Relaxed structures: Sr2Ag3In4Sn

One point defect at a time was put into Sr2Ag3In4Sn: Ag vacancy (5-fold site); Sr-on-In antisite (site 1 of 3); Sn-on-In antisite (site 1 of 3). The perfect cell has 30 atoms. Its lattice was held, and the atoms relaxed.

Sr2Ag3In4Sn (P-4m2), relaxed in r2SCAN:
{"group": "P-4m2", "cell": {"a": 4.581, "c": 12.404}, "sites": [["Ag", "1a", 0, 0, 0], ["Ag", "2g", 0, 0.5, 0.3633], ["In", "1c", 0.5, 0.5, 0.5], ["In", "1d", 0, 0, 0.5], ["In", "2g", 0, 0.5, 0.1441], ["Sn", "1b", 0.5, 0.5, 0], ["Sr", "2g", 0, 0.5, 0.7432]]}

Sr2Ag3In4Sn (P-4m2), relaxed in PBEsol:
{"group": "P-4m2", "cell": {"a": 4.525, "c": 12.316}, "sites": [["Ag", "1a", 0, 0, 0], ["Ag", "2g", 0, 0.5, 0.3632], ["In", "1c", 0.5, 0.5, 0.5], ["In", "1d", 0, 0, 0.5], ["In", "2g", 0, 0.5, 0.145], ["Sn", "1b", 0.5, 0.5, 0], ["Sr", "2g", 0, 0.5, 0.7433]]}

A neutral Ag vacancy (5-fold site) in Sr2Ag3In4Sn (P-4m2), 30-atom cell, relaxed in r2SCAN:
29
Lattice="4.5808 4.5808 0 -9.1615 4.5808 0 0 0 12.4038" pbc="T T T"
Ag -4.581 4.581 0.011
Sn -2.29 6.871 0.002
In -6.882 4.595 1.776
In -2.279 4.566 1.776
In 2.29 4.581 1.793
Sr -4.597 2.31 3.18
Sr 0 2.29 3.178
Sr -4.564 6.851 3.18
Ag -6.875 4.585 4.511
Ag -2.287 4.577 4.511
Ag 2.29 4.581 4.534
In -4.581 4.581 6.221
In -2.29 6.871 6.226
In 0.004 0.091 6.263
In -2.202 2.298 6.272
In 2.202 2.283 6.272
In -0.004 4.49 6.263
Ag 0.047 6.826 7.889
Ag -4.628 6.917 7.889
Sr -6.844 4.553 9.228
Sr -2.318 4.608 9.228
Sr 2.29 4.581 9.214
In 0 2.29 10.402
In -4.603 6.886 10.633
In 0.022 6.856 10.633
Ag -0.002 0.072 12.363
Sn -2.221 2.28 12.374
Sn 2.221 2.301 12.374
Ag 0.002 4.509 12.363

A neutral Ag vacancy (5-fold site) in Sr2Ag3In4Sn (P-4m2), 30-atom cell, relaxed in PBEsol:
29
Lattice="4.5247 4.5247 0 -9.0494 4.5247 0 0 0 12.3158" pbc="T T T"
Ag -4.525 4.525 0.016
Sn -2.262 6.787 0.013
In -2.253 4.496 1.775
In 2.262 4.525 1.776
In -6.797 4.553 1.775
Sr -4.546 2.281 3.163
Sr 0 2.262 3.163
Sr -4.504 6.768 3.163
Ag -6.8 4.538 4.485
Ag -2.25 4.511 4.485
Ag 2.262 4.525 4.495
In -0.001 0.094 6.244
In -2.172 2.264 6.249
In 2.172 2.26 6.249
In 0.001 4.431 6.244
In -4.525 4.525 6.18
In -2.262 6.787 6.182
Ag 0.041 6.748 7.848
Ag -4.566 6.827 7.848
Sr -6.743 4.478 9.178
Sr 2.262 4.525 9.157
Sr -2.306 4.572 9.178
In 0 2.262 10.198
In -4.557 6.808 10.565
In 0.032 6.766 10.565
Ag 0.006 0.095 12.252
Sn -2.143 2.249 12.256
Sn 2.143 2.275 12.256
Ag -0.006 4.429 12.252

A neutral Sr-on-In antisite (site 1 of 3) in Sr2Ag3In4Sn (P-4m2), 30-atom cell, relaxed in r2SCAN:
{"group": "C222", "cell": {"a": 6.478, "b": 19.435, "c": 12.404}, "sites": [["Ag", "2a", 0, 0, 0], ["Ag", "4g", 0, 0.3335, 0], ["Ag", "4k", 0.25, 0.25, 0.3582], ["Ag", "8l", 0.2319, 0.0907, 0.6415], ["In", "2d", 0, 0, 0.5], ["In", "4h", 0, 0.1698, 0.5], ["In", "4h", 0, 0.3295, 0.5], ["In", "4k", 0.25, 0.25, 0.1404], ["In", "8l", 0.2446, 0.4177, 0.8573], ["Sn", "2b", 0, 0.5, 0], ["Sn", "4g", 0, 0.1655, 0], ["Sr", "2c", 0, 0.5, 0.5], ["Sr", "4k", 0.25, 0.25, 0.7493], ["Sr", "8l", 0.2415, 0.0863, 0.2452]]}

A neutral Sr-on-In antisite (site 1 of 3) in Sr2Ag3In4Sn (P-4m2), 30-atom cell, relaxed in PBEsol:
{"group": "C222", "cell": {"a": 6.399, "b": 19.197, "c": 12.316}, "sites": [["Ag", "2a", 0, 0, 0], ["Ag", "4g", 0, 0.3335, 0], ["Ag", "4k", 0.25, 0.25, 0.3582], ["Ag", "8l", 0.2322, 0.0905, 0.6415], ["In", "2d", 0, 0, 0.5], ["In", "4h", 0, 0.1697, 0.5], ["In", "4h", 0, 0.33, 0.5], ["In", "4k", 0.25, 0.25, 0.1413], ["In", "8l", 0.2449, 0.4176, 0.8565], ["Sn", "2b", 0, 0.5, 0], ["Sn", "4g", 0, 0.1654, 0], ["Sr", "2c", 0, 0.5, 0.5], ["Sr", "4k", 0.25, 0.25, 0.7494], ["Sr", "8l", 0.2424, 0.086, 0.2457]]}

A neutral Sn-on-In antisite (site 1 of 3) in Sr2Ag3In4Sn (P-4m2), 30-atom cell, relaxed in r2SCAN:
{"group": "C222", "cell": {"a": 6.478, "b": 19.435, "c": 12.404}, "sites": [["Ag", "2a", 0, 0, 0], ["Ag", "4g", 0, 0.3332, 0], ["Ag", "4k", 0.25, 0.25, 0.3634], ["Ag", "8l", 0.2498, 0.0835, 0.6368], ["In", "2d", 0, 0, 0.5], ["In", "4h", 0, 0.1656, 0.5], ["In", "4h", 0, 0.3321, 0.5], ["In", "4k", 0.25, 0.25, 0.1444], ["In", "8l", 0.2499, 0.0834, 0.8558], ["Sn", "2b", 0, 0.5, 0], ["Sn", "2c", 0, 0.5, 0.5], ["Sn", "4g", 0, 0.1666, 0], ["Sr", "4k", 0.25, 0.25, 0.7435], ["Sr", "8l", 0.2492, 0.4168, 0.2582]]}

A neutral Sn-on-In antisite (site 1 of 3) in Sr2Ag3In4Sn (P-4m2), 30-atom cell, relaxed in PBEsol:
{"group": "C222", "cell": {"a": 6.399, "b": 19.197, "c": 12.316}, "sites": [["Ag", "2a", 0, 0, 0], ["Ag", "4g", 0, 0.3333, 0], ["Ag", "4k", 0.25, 0.25, 0.3632], ["Ag", "8l", 0.2497, 0.4165, 0.6368], ["In", "2d", 0, 0, 0.5], ["In", "4h", 0, 0.1658, 0.5], ["In", "4h", 0, 0.332, 0.5], ["In", "4k", 0.25, 0.25, 0.1452], ["In", "8l", 0.25, 0.0833, 0.8548], ["Sn", "2b", 0, 0.5, 0], ["Sn", "2c", 0, 0.5, 0.5], ["Sn", "4g", 0, 0.1666, 0], ["Sr", "4k", 0.25, 0.25, 0.7435], ["Sr", "8l", 0.2495, 0.4167, 0.2581]]}
